Magnetic moments of Er2Co7B3 (P6/mmm)

The starting structure is Materials Project mp-1190704.

Method
VASP relaxed the atoms and the lattice in PBE, with PBE PAW potentials (B, Co, Er_3), a 520 eV cutoff, Gaussian smearing of 0.1 eV and 6×6×2 k-points along the computed cell's own vectors. The spins are collinear and spin–orbit coupling is left out, so no moment has an orbital part. An atom's moment is the part within a sphere round it, so the atoms' moments needn't add up to the cell's. In a test, such moments on V to Ni lay typically 0.2 to 0.4 μB from measured ordered moments.

Computing times, on virtual CPUs of a shared server
Method | k-points | Work | Runs | Total CPU time
PBE (VASP) | 6×6×2 | 1 cell of 24 atoms, relaxed | 5 | 7.7 h
A total includes any relaxation, mostly from another method's geometry, and further runs for band edges, spin states, other properties or references, whose cells and meshes can differ.

The 4f electrons of Er are frozen in the core, as in Er³⁺, so no computed moment includes theirs. By Hund's rules the free ion has 9 μB, from spin and orbit together, and a crystal's field can lower that. The PBE formation energy is against the pure elements, each relaxed by the same method, and has no fitted corrections. In a test on known compounds, such values lay typically 0.05 eV per atom from measured enthalpies, and over 0.18 in one case of ten. It doesn't show whether the crystal is stable against other compounds.

Structure
The crystal is hexagonal, P6/mmm (No. 191), with a = 4.990 Å, c = 12.750 Å. These and the sites are of the conventional cell, and the computed one has 24 atoms.

Element | Site | Position | Spin moment in PBE, without the 4f electrons of Er (μB)
B | 2d | 1/3, 2/3, 1/2 | −0.01
B | 4h | 1/3, 2/3, 0.2684 | −0.02
Co | 2c | 1/3, 2/3, 0 | 1.62
Co | 6i | 0, 1/2, 0.1543 | 0.73
Co | 6i | 0, 1/2, 0.3841 | 0.12
Er | 1a | 0, 0, 0 | −0.22
Er | 1b | 0, 0, 1/2 | −0.02
Er | 2e | 0, 0, 0.2610 | −0.13

Results
Property | Method and value
Net spin moment of the 24-atom cell, without the 4f electrons of Er | PBE gives 7.62 μB
Formation energy | PBE gives −0.423 eV/atom
Volume | PBE gives 11.46 Å³ per atom

In PBE the state given has parallel spins, and no gap or one of under 0.1 eV. Its spins started with sizes of 2.5 μB on Co. The crystal was first relaxed from a start with parallel spins, and two other patterns of signs were then tried at that geometry. Both ended with much the same moments as the first. An order that wasn't tried may lie lower. The relaxation kept the symmetry of the atoms and their starting spins. Any distortions of under 0.02 Å were then averaged out.